Crystal record: HfTi6C7 (R-3m)

The starting structure is that of TiC (Fm-3m), with 1/7 of the Ti replaced by Hf in one ordered arrangement.

We optimised the atoms and lattice with plane-wave PBE in VASP, keeping the symmetry. For comparison we relaxed it with the machine-learned potential PET-OMat-S.

Computing times, on virtual CPUs of a shared server
Method | k-points | One run
PBE (VASP) | 11×11×11 | 4.4 min on 8 CPUs
r2SCAN (VASP) | 11×11×11 | 7.2 min on 16 CPUs
PET-OMat-S | n/a | under 1 s on 1 CPU
One run is the wall time to compute the 14-atom cell from scratch, at fixed geometry with those k-points, plus any analysis of its bands, orbitals and charges, which differs between methods.

The density of states is a broadened average over interpolated bands, and can be 20% or more from the value at the Fermi level itself. The formation energy's elemental references include diamond-cubic C. The k-mesh alone can make changes of about 3% in the density of states, so its trend here is hardly resolved.

Formation energy (eV/atom): PBE gives −0.884, PET-OMat-S gives −0.864
Volume per atom (Å³): PBE gives 10.53, PET-OMat-S gives 10.56
Bulk modulus (GPa): PET-OMat-S gives 239
Density of states within 0.4 eV of E_F (states/eV per atom): PBE gives 0.16

It has no band gap in PBE, and the states at the Fermi level are mainly Ti d and C p.

At 0 K, PET-OMat-S finds no imaginary vibration in a supercell of 56 atoms.

The crystal is trigonal (R-3m). Its primitive cell in POSCAR format:
HfTi6C7
1.0
3.1032 0 0
1.5516 2.6875 0
-1.5516 -0.8958 17.6799
C Ti Hf
7 6 1
Direct
0.5 0.5 0.5
0.7865 0.7865 0.3594
0.073 0.073 0.2189
0.3594 0.3594 0.0782
0.6406 0.6406 0.9218
0.927 0.927 0.7811
0.2135 0.2135 0.6406
0.8568 0.8568 0.5703
0.1432 0.1432 0.4297
0.4297 0.4297 0.2892
0.7162 0.7162 0.1486
0.2838 0.2838 0.8514
0.5703 0.5703 0.7108
0 0 0